Relaxed structures: AgNiO2

The amount of Ge in AgNiO2 was varied, by putting it in place of one Ni atom in cells of 28 and 16 atoms. In each cell the atoms and the lattice relaxed.

Ge substituting for Ni in AgNiO2 (R-3m), 14.3% Ge, spin-polarized, relaxed in PBE:
{"group": "R-3", "cell": {"a": 7.872, "c": 18.559}, "sites": [["Ag", "3b", 0, 0, 0.5], ["Ag", "18f", 0.0466, 0.2359, 0.1686], ["Ge", "3a", 0, 0, 0], ["Ni", "18f", 0.0477, 0.2381, 0.6661], ["O", "6c", 0, 0, 0.3873], ["O", "18f", 0.0443, 0.2375, 0.2822], ["O", "18f", 0.045, 0.2303, 0.0539]]}

Ge substituting for Ni in AgNiO2 (R-3m), 25% Ge, spin-polarized, relaxed in PBE:
{"group": "R-3m", "cell": {"a": 5.971, "c": 18.608}, "sites": [["Ag", "3b", 0, 0, 0.5], ["Ag", "9d", 0, 0.5, 0.5], ["Ge", "3a", 0, 0, 0], ["Ni", "9e", 0, 0.5, 0], ["O", "6c", 0, 0, 0.3844], ["O", "18h", 0.0119, 0.5059, 0.6131]]}
